Tetragonal MgFe2B2 from first principles

MgFe2B2 was modelled from LuFe2B2 (I4/mmm) by replacing Lu by Mg.

VASP relaxed the cell in PBE, with PBE PAW potentials (B, Mg, Fe), a 520 eV cutoff, Gaussian smearing of 0.1 eV. That geometry also served for r2SCAN+rVV10 (VASP) and all-electron LDA (VWN) (FLEUR). A copy was also relaxed with the machine-learned potential PET-OMat-S.

Computing times, on virtual CPUs of a shared server
Method | k-points | One run
PBE (VASP) | 12×12×12 | not given
LDA (VWN) (FLEUR) | 12×12×12 | 9.3 min on 4 CPUs
r2SCAN+rVV10 (VASP) | 12×12×12 | not given
PET-OMat-S | n/a | under 1 s on 1 CPU
One run is the wall time to compute the 5-atom cell from scratch, at fixed geometry with those k-points, plus any analysis of its bands, orbitals and charges, which differs between methods.

The density of states is a broadened average over interpolated bands, and can be 20% or more from the value at the Fermi level itself. Bulk MgFe2B2 was computed with parallel spins. At its relaxed geometry under PBE, the lower of two antiparallel starts ends about 20 meV per magnetic atom lower, so the moment, gap and stability given are not the ground state's.

Tetragonal, I4/mmm (No. 139), with a = 3.391 Å, c = 8.711 Å
B 4e (0, 0, 0.396)
Fe 4d (0, 1/2, 1/4)
Mg 2a (0, 0, 0)

Property | Method and value
Formation energy (eV/atom) | PBE gives −0.187, PET-OMat-S gives −0.172
Spin moment per atom (μB) | PBE gives 0.46, r2SCAN+rVV10 gives 0.57, LDA (VWN) gives 0.43
Volume per atom (Å³) | PBE gives 10.01, PET-OMat-S gives 9.98
Bulk modulus (GPa) | PET-OMat-S gives 182
Density of states at E_F (states/eV per atom) | PBE gives 0.44, r2SCAN+rVV10 gives 0.42, LDA (VWN) gives 0.53

It has no band gap in PBE, and the states at the Fermi level are mainly Fe d.

At 0 K, PET-OMat-S finds no imaginary vibration in a supercell of 40 atoms.